Relaxed structures: Ni2TlS2

One point defect at a time was put into Ni2TlS2: Ni-on-S antisite; B interstitial. The perfect cell has 25 atoms. Its lattice was held, and the atoms relaxed.

A neutral Ni-on-S antisite in Ni2TlS2 (I4/mmm), 25-atom cell, relaxed in PBEsol (VASP):
{"group": "I4", "cell": {"a": 8.315, "c": 12.54}, "sites": [["Ni", "2a", 0, 0, 0.7702], ["Ni", "4b", 0, 0.5, 0.4464], ["Ni", "8c", 0.0987, 0.197, 0.4814], ["Ni", "8c", 0.1003, 0.1937, 0.9173], ["S", "2a", 0, 0, 0.5886], ["S", "8c", 0.0842, 0.7217, 0.0291], ["S", "8c", 0.0879, 0.7244, 0.367], ["Tl", "2a", 0, 0, 0.1936], ["Tl", "8c", 0.0979, 0.6885, 0.7189]]}

A neutral B interstitial in Ni2TlS2 (I4/mmm), 25-atom cell, relaxed in PBEsol (VASP):
{"group": "I4", "cell": {"a": 8.315, "c": 12.54}, "sites": [["B", "2a", 0, 0, 0.8713], ["Ni", "4b", 0, 0.5, 0.3493], ["Ni", "8c", 0.0975, 0.2063, 0.3555], ["Ni", "8c", 0.1002, 0.2046, 0.8205], ["S", "2a", 0, 0, 0.0144], ["S", "2a", 0, 0, 0.2666], ["S", "8c", 0.1086, 0.6858, 0.7443], ["S", "8c", 0.1111, 0.6937, 0.4431], ["Tl", "2a", 0, 0, 0.596], ["Tl", "8c", 0.1086, 0.6863, 0.0922]]}
